Relaxed structures: MgZnHf2O6

One point defect at a time was put into MgZnHf2O6: Mg vacancy; Hf vacancy (site 1 of 2); Hf vacancy (site 2 of 2). The perfect cell has 40 atoms. Its lattice was held, and the atoms relaxed.

A neutral Mg vacancy in MgZnHf2O6 (R3), 40-atom cell, spin-polarized, relaxed in PBE (VASP):
{"group": "R3", "cell": {"a": 10.621, "c": 14.392}, "sites": [["Hf", "3a", 0, 0, 0.491], ["Hf", "3a", 0, 0, 0.9972], ["Hf", "9b", 0.0065, 0.5035, 0.5034], ["Hf", "9b", 0.0099, 0.5106, 0.9993], ["Mg", "9b", 0.0027, 0.4982, 0.2951], ["O", "9b", 0.0019, 0.1556, 0.905], ["O", "9b", 0.0071, 0.3192, 0.7326], ["O", "9b", 0.01, 0.6671, 0.9094], ["O", "9b", 0.0138, 0.8265, 0.7335], ["O", "9b", 0.0228, 0.2119, 0.2273], ["O", "9b", 0.1617, 0.1613, 0.4104], ["O", "9b", 0.1685, 0.0179, 0.5761], ["O", "9b", 0.1791, 0.6924, 0.7365], ["Zn", "3a", 0, 0, 0.7688], ["Zn", "9b", 0.012, 0.5015, 0.7809]]}

A neutral Hf vacancy (site 1 of 2) in MgZnHf2O6 (R3), 40-atom cell, spin-polarized, relaxed in PBE (VASP):
{"group": "R3", "cell": {"a": 10.621, "c": 14.392}, "sites": [["Hf", "3a", 0, 0, 0.0047], ["Hf", "9b", 0.166, 0.8294, 0.3362], ["Hf", "9b", 0.1661, 0.8318, 0.8384], ["Mg", "3a", 0, 0, 0.3132], ["Mg", "9b", 0.168, 0.3379, 0.6267], ["O", "9b", 0.0085, 0.1835, 0.24], ["O", "9b", 0.0095, 0.3565, 0.4031], ["O", "9b", 0.0099, 0.1562, 0.9056], ["O", "9b", 0.0119, 0.6782, 0.2347], ["O", "9b", 0.0173, 0.8331, 0.7315], ["O", "9b", 0.1402, 0.4554, 0.2289], ["O", "9b", 0.1621, 0.1594, 0.3876], ["O", "9b", 0.1721, 0.6852, 0.737], ["Zn", "3a", 0, 0, 0.7887], ["Zn", "9b", 0.1708, 0.3464, 0.1198]]}

A neutral Hf vacancy (site 2 of 2) in MgZnHf2O6 (R3), 40-atom cell, relaxed in PBE (VASP):
{"group": "R3", "cell": {"a": 10.621, "c": 14.392}, "sites": [["Hf", "3a", 0, 0, 0.5012], ["Hf", "9b", 0.0022, 0.4994, 0.9919], ["Hf", "9b", 0.0056, 0.4982, 0.4994], ["Mg", "3a", 0, 0, 0.2885], ["Mg", "9b", 0.1645, 0.8247, 0.6199], ["O", "9b", 0.006, 0.854, 0.3979], ["O", "9b", 0.0061, 0.325, 0.7347], ["O", "9b", 0.0081, 0.1623, 0.9041], ["O", "9b", 0.0098, 0.1801, 0.2322], ["O", "9b", 0.01, 0.6552, 0.8945], ["O", "9b", 0.0214, 0.801, 0.7253], ["O", "9b", 0.1721, 0.4941, 0.238], ["O", "9b", 0.1764, 0.6888, 0.7251], ["Zn", "3a", 0, 0, 0.9841], ["Zn", "9b", 0.0054, 0.5078, 0.7726]]}
